Relaxed structures: MoSSe

Biaxial strain was applied to MoSSe in the (0001) plane. Positive strain is tensile. Indices refer to the conventional cell of the ordered crystal (P-3m1). The atoms and the rest of the lattice relaxed, so that the only stress is the imposed one.

MoSSe (P-3m1), -1.5% biaxial strain in the (0001) plane, relaxed in PBE+D3(BJ) (VASP):
{"group": "P-3m1", "cell": {"a": 3.164, "c": 12.484}, "sites": [["Mo", "2d", "1/3", "2/3", 0.76], ["S", "2d", "1/3", "2/3", 0.1161], ["Se", "2d", "1/3", "2/3", 0.3785]]}

MoSSe (P-3m1), -3% biaxial strain in the (0001) plane, relaxed in PBE+D3(BJ) (VASP):
{"group": "P-3m1", "cell": {"a": 3.115, "c": 12.556}, "sites": [["Mo", "2d", "1/3", "2/3", 0.7601], ["S", "2d", "1/3", "2/3", 0.1153], ["Se", "2d", "1/3", "2/3", 0.3791]]}

MoSSe (P-3m1), -4.5% biaxial strain in the (0001) plane, relaxed in PBE+D3(BJ) (VASP):
{"group": "P-3m1", "cell": {"a": 3.067, "c": 12.636}, "sites": [["Mo", "2d", "1/3", "2/3", 0.7602], ["S", "2d", "1/3", "2/3", 0.1146], ["Se", "2d", "1/3", "2/3", 0.3797]]}

MoSSe (P-3m1), -4.5% biaxial strain in the (0001) plane, other dimensions held, relaxed in PBE+D3(BJ) (VASP):
{"group": "P-3m1", "cell": {"a": 3.067, "c": 12.411}, "sites": [["Mo", "2d", "1/3", "2/3", 0.7604], ["S", "2d", "1/3", "2/3", 0.1124], ["Se", "2d", "1/3", "2/3", 0.3818]]}
